Relaxed structures: Cr2TiTe4

Superlattices of Cr2TiTe4 and Cr2TiSe4 were built with (100) interfaces. Each has n planes of Te and then n of Se, and n was varied. Each stands free: its atoms and lattice relaxed, so the two kinds of layer share one in-plane lattice. The two pure crystals are given unstrained, in the same structure.

Cr2TiTe4 (C2/m), spin-polarized, relaxed in r2SCAN (VASP):
{"group": "C2/m", "cell": {"a": 14.472, "b": 3.96, "c": 7.068, "beta": 118.61}, "sites": [["Cr", "4i", 0.2402, 0.5, 0.7236], ["Te", "4i", 0.1245, 0, 0.4492], ["Te", "4i", 0.1332, 0.5, 0.9689], ["Ti", "2a", 0, 0, 0]]}

Cr2TiTe4 (C2/m), spin-polarized, relaxed in PBEsol (VASP):
{"group": "C2/m", "cell": {"a": 13.86, "b": 3.877, "c": 6.925, "beta": 119.71}, "sites": [["Cr", "4i", 0.2474, 0.5, 0.7318], ["Te", "4i", 0.1224, 0, 0.4559], ["Te", "4i", 0.1311, 0.5, 0.9583], ["Ti", "2a", 0, 0, 0]]}

Cr2TiTe2Se2 (Cm), 1 + 1 superlattice, spin-polarized, relaxed in PBEsol (VASP):
{"group": "Cm", "cell": {"a": 13.611, "b": 3.704, "c": 6.651, "beta": 118.98}, "sites": [["Cr", "2a", 0.2532, 0.5, 0.7374], ["Cr", "2a", 0.2641, 0, 0.2829], ["Se", "2a", 0.3668, 0, 0.0293], ["Se", "2a", 0.3745, 0.5, 0.55], ["Te", "2a", 0.1199, 0, 0.4551], ["Te", "2a", 0.1325, 0.5, 0.9591], ["Ti", "2a", 0.489, 0.5, 0.9861]]}

Cr2TiTe2Se2 (P21/m), 2 + 2 superlattice, spin-polarized, relaxed in PBEsol (VASP):
{"group": "P2_1/m", "cell": {"a": 6.653, "b": 3.709, "c": 11.851, "beta": 90.44}, "sites": [["Cr", "2e", 0.2303, 0.25, 0.5006], ["Cr", "2e", 0.2667, 0.25, 0.9902], ["Se", "2e", 0.0884, 0.75, 0.1097], ["Se", "2e", 0.4259, 0.75, 0.8813], ["Te", "2e", 0.0879, 0.75, 0.6379], ["Te", "2e", 0.426, 0.75, 0.3753], ["Ti", "2e", 0.2527, 0.25, 0.2327]]}

Cr2TiSe4 (C2/m), spin-polarized, relaxed in r2SCAN (VASP):
{"group": "C2/m", "cell": {"a": 13.584, "b": 3.65, "c": 6.493, "beta": 117.96}, "sites": [["Cr", "4i", 0.2378, 0.5, 0.7209], ["Se", "4i", 0.126, 0, 0.4479], ["Se", "4i", 0.1339, 0.5, 0.9722], ["Ti", "2a", 0, 0, 0]]}

Cr2TiSe4 (C2/m), spin-polarized, relaxed in PBEsol (VASP):
{"group": "C2/m", "cell": {"a": 13.15, "b": 3.568, "c": 6.365, "beta": 118.91}, "sites": [["Cr", "4i", 0.2453, 0.5, 0.7605], ["Se", "4i", 0.1245, 0, 0.7942], ["Se", "4i", 0.1317, 0.5, 0.3016], ["Ti", "2a", 0, 0, 0]]}
